Relaxed structures: TiCoGe

In TiCoGe, a fraction x of the Ti atoms was replaced by Zr. Every composition used one cell of 12 atoms with 4 of these sites, and the atoms and the lattice relaxed.

TiCoGe (Cmc21), relaxed in r2SCAN:
{"group": "Cmc2_1", "cell": {"a": 3.969, "b": 6.875, "c": 6.079}, "sites": [["Co", "4a", 0, 0.3335, 0.3345], ["Ge", "4a", 0, 0.3332, 0.7357], ["Ti", "4a", 0, 0, 0.4983]]}

TiCoGe (Cmc21), relaxed in PBEsol:
{"group": "Cmc2_1", "cell": {"a": 3.969, "b": 6.876, "c": 5.954}, "sites": [["Co", "4a", 0, 0.3335, 0.1704], ["Ge", "4a", 0, 0.3332, 0.7614], ["Ti", "4a", 0, 0.0001, 0.9996]]}

TiCoGe (Cmc21), relaxed in r2SCAN+rVV10:
{"group": "Cmc2_1", "cell": {"a": 3.962, "b": 6.863, "c": 6.044}, "sites": [["Co", "4a", 0, 0.3335, 0.1667], ["Ge", "4a", 0, 0.3332, 0.7639], ["Ti", "4a", 0, 0, 0.0009]]}

TiCoGe (Cmc21), relaxed in HSE06:
{"group": "Cmc2_1", "cell": {"a": 3.952, "b": 6.843, "c": 6.042}, "sites": [["Co", "4a", 0, 0.3336, 0.3337], ["Ge", "4a", 0, 0.3331, 0.7371], ["Ti", "4a", 0, 0, 0.9977]]}

ZrTi3Co4Ge4 (Cm), relaxed in PBEsol:
{"group": "Cm", "cell": {"a": 14.0, "b": 3.99, "c": 6.922, "beta": 119.53}, "sites": [["Co", "2a", 0.0867, 0, 0.4252], ["Co", "2a", 0.0945, 0.5, 0.9234], ["Co", "2a", 0.3309, 0, 0.9968], ["Co", "2a", 0.3312, 0.5, 0.4985], ["Ge", "2a", 0.1329, 0, 0.7975], ["Ge", "2a", 0.1341, 0.5, 0.3033], ["Ge", "2a", 0.3759, 0, 0.7028], ["Ge", "2a", 0.3793, 0.5, 0.2188], ["Ti", "2a", 0.0012, 0.5, 0.5018], ["Ti", "2a", 0.2478, 0.5, 0.7483], ["Ti", "2a", 0.2517, 0, 0.2505], ["Zr", "2a", 0.4968, 0.5, 0.9963]]}

ZrTi3Co4Ge4 (Cm), relaxed in r2SCAN+rVV10:
{"group": "Cm", "cell": {"a": 14.133, "b": 3.987, "c": 6.917, "beta": 119.15}, "sites": [["Co", "2a", 0.084, 0, 0.4231], ["Co", "2a", 0.0951, 0.5, 0.9239], ["Co", "2a", 0.3293, 0.5, 0.4971], ["Co", "2a", 0.3294, 0, 0.9948], ["Ge", "2a", 0.1341, 0, 0.7981], ["Ge", "2a", 0.1346, 0.5, 0.3042], ["Ge", "2a", 0.3768, 0, 0.7033], ["Ge", "2a", 0.38, 0.5, 0.2198], ["Ti", "2a", 0.0018, 0.5, 0.5029], ["Ti", "2a", 0.2484, 0.5, 0.748], ["Ti", "2a", 0.252, 0, 0.2515], ["Zr", "2a", 0.4974, 0.5, 0.9962]]}

ZrTi3Co4Ge4 (Cm), relaxed in HSE06:
{"group": "Cm", "cell": {"a": 13.988, "b": 3.951, "c": 6.969, "beta": 118.66}, "sites": [["Co", "2a", 0.0778, 0, 0.4156], ["Co", "2a", 0.1141, 0.5, 0.9466], ["Co", "2a", 0.3214, 0, 0.989], ["Co", "2a", 0.3338, 0.5, 0.5045], ["Ge", "2a", 0.1298, 0, 0.7871], ["Ge", "2a", 0.1361, 0.5, 0.308], ["Ge", "2a", 0.3751, 0.5, 0.2137], ["Ge", "2a", 0.3783, 0, 0.708], ["Ti", "2a", 0.2469, 0.5, 0.7369], ["Ti", "2a", 0.2527, 0, 0.2624], ["Ti", "2a", 0.4979, 0, 0.4895], ["Zr", "2a", 0.4992, 0.5, 0.0017]]}

ZrTiCo2Ge2 (Cm), relaxed in r2SCAN:
{"group": "Cm", "cell": {"a": 6.958, "b": 4.014, "c": 6.322, "beta": 90.01}, "sites": [["Co", "2a", 0.1664, 0.5, 0.3462], ["Co", "2a", 0.3336, 0, 0.7955], ["Ge", "2a", 0.1668, 0.5, 0.7273], ["Ge", "2a", 0.3332, 0, 0.2602], ["Ti", "2a", 0.4999, 0.5, 0.5047], ["Zr", "2a", 0.0001, 0, 0.0031]]}

ZrTiCo2Ge2 (Cm), relaxed in PBEsol:
{"group": "Cm", "cell": {"a": 6.943, "b": 4.006, "c": 6.222, "beta": 90.01}, "sites": [["Co", "2a", 0.1665, 0.5, 0.3432], ["Co", "2a", 0.3336, 0, 0.7947], ["Ge", "2a", 0.1668, 0.5, 0.7289], ["Ge", "2a", 0.3332, 0, 0.2613], ["Ti", "2a", 0.4999, 0.5, 0.5047], ["Zr", "2a", 0, 0, 0.0042]]}

ZrTiCo2Ge2 (Cm), relaxed in r2SCAN+rVV10:
{"group": "Cm", "cell": {"a": 6.943, "b": 4.006, "c": 6.29, "beta": 90.0}, "sites": [["Co", "2a", 0.1665, 0.5, 0.3453], ["Co", "2a", 0.3336, 0, 0.7939], ["Ge", "2a", 0.1668, 0.5, 0.7277], ["Ge", "2a", 0.3332, 0, 0.2609], ["Ti", "2a", 0.4999, 0.5, 0.5055], ["Zr", "2a", 0.0001, 0, 0.0037]]}

ZrTiCo2Ge2 (Cm), relaxed in HSE06:
{"group": "Cm", "cell": {"a": 6.949, "b": 4.012, "c": 6.23, "beta": 90.0}, "sites": [["Co", "2a", 0.1666, 0.5, 0.654], ["Co", "2a", 0.3333, 0, 0.2272], ["Ge", "2a", 0.1666, 0.5, 0.2691], ["Ge", "2a", 0.3334, 0, 0.7269], ["Ti", "2a", 0, 0, 0.4906], ["Zr", "2a", 0.0001, 0, 0.9952]]}

Zr3TiCo4Ge4 (Cm), relaxed in PBEsol:
{"group": "Cm", "cell": {"a": 14.514, "b": 4.032, "c": 6.978, "beta": 118.73}, "sites": [["Co", "2a", 0.084, 0, 0.4145], ["Co", "2a", 0.1068, 0.5, 0.941], ["Co", "2a", 0.3303, 0, 0.9916], ["Co", "2a", 0.3321, 0.5, 0.5073], ["Ge", "2a", 0.131, 0.5, 0.308], ["Ge", "2a", 0.1372, 0, 0.7921], ["Ge", "2a", 0.3707, 0, 0.7077], ["Ge", "2a", 0.3798, 0.5, 0.2103], ["Ti", "2a", 0.2503, 0.5, 0.7494], ["Zr", "2a", 0.2449, 0, 0.2456], ["Zr", "2a", 0.4978, 0.5, 0.9874], ["Zr", "2a", 0.4981, 0, 0.5082]]}

Zr3TiCo4Ge4 (Cm), relaxed in r2SCAN+rVV10:
{"group": "Cm", "cell": {"a": 14.653, "b": 4.035, "c": 6.975, "beta": 118.42}, "sites": [["Co", "2a", 0.0808, 0, 0.751], ["Co", "2a", 0.1097, 0.5, 0.2762], ["Co", "2a", 0.3283, 0, 0.6675], ["Co", "2a", 0.3314, 0.5, 0.1547], ["Ge", "2a", 0.1313, 0.5, 0.9535], ["Ge", "2a", 0.1378, 0, 0.4842], ["Ge", "2a", 0.3705, 0, 0.0325], ["Ge", "2a", 0.3803, 0.5, 0.55], ["Ti", "2a", 0.2505, 0.5, 0.7522], ["Zr", "2a", 0.2453, 0, 0.2433], ["Zr", "2a", 0.4982, 0, 0.4871], ["Zr", "2a", 0.4989, 0.5, 0.0107]]}

Zr3TiCo4Ge4 (Cm), relaxed in HSE06:
{"group": "Cm", "cell": {"a": 14.63, "b": 4.031, "c": 6.959, "beta": 118.35}, "sites": [["Co", "2a", 0.0794, 0, 0.4084], ["Co", "2a", 0.1158, 0.5, 0.9477], ["Co", "2a", 0.3262, 0, 0.987], ["Co", "2a", 0.3308, 0.5, 0.5092], ["Ge", "2a", 0.1311, 0.5, 0.3082], ["Ge", "2a", 0.1377, 0, 0.7908], ["Ge", "2a", 0.369, 0, 0.7085], ["Ge", "2a", 0.3792, 0.5, 0.2097], ["Ti", "2a", 0.2501, 0.5, 0.7446], ["Zr", "2a", 0.2462, 0, 0.2515], ["Zr", "2a", 0.4981, 0, 0.5072], ["Zr", "2a", 0.4995, 0.5, 0.9901]]}

ZrCoGe (Cmc21), relaxed in r2SCAN:
{"group": "Cmc2_1", "cell": {"a": 4.074, "b": 7.058, "c": 6.544}, "sites": [["Co", "4a", 0, 0.1665, 0.6743], ["Ge", "4a", 0, 0.1668, 0.2618], ["Zr", "4a", 0, 0.4999, 0.4954]]}

ZrCoGe (Cmc21), relaxed in PBEsol:
{"group": "Cmc2_1", "cell": {"a": 4.061, "b": 7.035, "c": 6.443}, "sites": [["Co", "4a", 0, 0.1665, 0.6767], ["Ge", "4a", 0, 0.1668, 0.2606], ["Zr", "4a", 0, 0.4999, 0.4942]]}

ZrCoGe (Cmc21), relaxed in r2SCAN+rVV10:
{"group": "Cmc2_1", "cell": {"a": 4.064, "b": 7.041, "c": 6.515}, "sites": [["Co", "4a", 0, 0.3335, 0.1753], ["Ge", "4a", 0, 0.3332, 0.7615], ["Zr", "4a", 0, 0.0001, 0.9947]]}
